Relaxed structures: YB2

One point defect at a time was put into YB2: B vacancy; Y vacancy; O interstitial. The perfect cell has 24 atoms. Its lattice was held, and the atoms relaxed.

A neutral B vacancy in YB2 (P6/mmm), 24-atom cell, relaxed in PBE (Quantum ESPRESSO):
{"group": "P-6m2", "cell": {"a": 6.591, "c": 7.71}, "sites": [["B", "1b", 0, 0, 0.5], ["B", "1e", "2/3", "1/3", 0], ["B", "1f", "2/3", "1/3", 0.5], ["B", "3j", 0.0014, 0.5007, 0], ["B", "3j", 0.194, 0.3881, 0], ["B", "3k", 0.1637, 0.3273, 0.5], ["B", "3k", 0.5031, 0.0062, 0.5], ["Y", "2h", "1/3", "2/3", 0.2661], ["Y", "6n", 0.3307, 0.1654, 0.248]]}

A neutral Y vacancy in YB2 (P6/mmm), 24-atom cell, relaxed in PBE (Quantum ESPRESSO):
{"group": "P6/mmm", "cell": {"a": 6.591, "c": 7.71}, "sites": [["B", "4h", "1/3", "2/3", 0.2474], ["B", "12o", 0.1643, 0.3287, 0.2533], ["Y", "1b", 0, 0, 0.5], ["Y", "3f", 0, 0.5, 0], ["Y", "3g", 0, 0.5, 0.5]]}

A neutral O interstitial in YB2 (P6/mmm), 24-atom cell, relaxed in PBE (Quantum ESPRESSO):
{"group": "Cmm2", "cell": {"a": 6.591, "b": 11.415, "c": 7.71}, "sites": [["B", "4e", 0, 0.0825, 0.74], ["B", "4e", 0, 0.1215, 0.2401], ["B", "4e", 0, 0.4166, 0.24], ["B", "4e", 0, 0.4187, 0.74], ["B", "8f", 0.2485, 0.1649, 0.74], ["B", "8f", 0.2498, 0.1749, 0.24], ["O", "2a", 0, 0, 0.2397], ["Y", "4d", 0.247, 0, 0.4851], ["Y", "4d", 0.247, 0, 0.9949], ["Y", "4e", 0, 0.2563, 0.4996], ["Y", "4e", 0, 0.2563, 0.9804]]}
